Crystal record: Al2SeS2 (Cc)

Al2SeS2 was derived from Ga2Te3 (Imm2) by replacing Ga by Al, then replacing Te by S, then replacing 33.3% of the S by Se in an ordered pattern.

We optimised the atoms and lattice with plane-wave HSE06 in VASP, keeping the symmetry. For comparison we relaxed it with r2SCAN (VASP) and the machine-learned potential PET-MAD-S 1.6.

Computing times, on virtual CPUs of a shared Intel Xeon server
Method | k-points | One run
HSE06 (VASP) | 3×3×3 | not given
r2SCAN (VASP) | 5×5×5 | not given
SCAN (GPAW) | 5×5×5 | 3.2 min on 2 CPUs
PBE0-1/3 (VASP) | 3×3×3 | not given
PET-MAD-S 1.6 | n/a | under 1 s on 1 CPU
One run is the wall time to compute the 10-atom cell from scratch, at fixed geometry with those k-points, plus any analysis of its bands, orbitals and charges, which differs between methods. Semilocal runs correct the energies, forces and stresses of HSE06 (VASP) for a coarse k-mesh, and a single run's time leaves them out.

The formation energy's elemental references include the S8 molecule. The HSE06 k-mesh is coarse, which can put its gap about 0.05 eV off.

Band gap (eV): HSE06 gives 3.22, r2SCAN gives 2.62
Formation energy (eV/atom): HSE06 gives −1.108, r2SCAN gives −1.166, PET-MAD-S 1.6 gives −1.178
Volume per atom (Å³): HSE06 gives 23.19, r2SCAN gives 23.04, PET-MAD-S 1.6 gives 23.07
Bulk modulus (GPa): PET-MAD-S 1.6 gives 35

In HSE06 the gap is direct in this ordered cell. PBE0-1/3 typically makes a semiconductor's gap 1.1 eV too wide. The hybrid PBE0-1/3 in the program VASP disagrees on the band gap, giving 4.48 eV.

At 0 K, PET-MAD-S 1.6 finds no imaginary vibration in a supercell of 80 atoms. Its HSE06 energy of mixing from Al2S3 and Al2Se3 in the Imm2 structure is +5 meV/atom.

The crystal is monoclinic (Cc). Its primitive cell in extended XYZ format, in Å:
10
Lattice="1.8734 5.6274 2.7545 -1.8734 5.6274 -2.7545 -3.7384 0 5.5032" pbc="T T T"
Al -1.896 3.814 2.73
Al -3.709 9.506 5.534
Al -0.027 1.814 -0.021
Al -1.839 7.376 2.782
S -1.864 5.641 7.009
S -1.868 5.614 1.503
S -1.855 1.95 1.373
S -3.725 3.677 4.124
Se -3.759 7.457 4.251
Se -1.89 9.426 1.5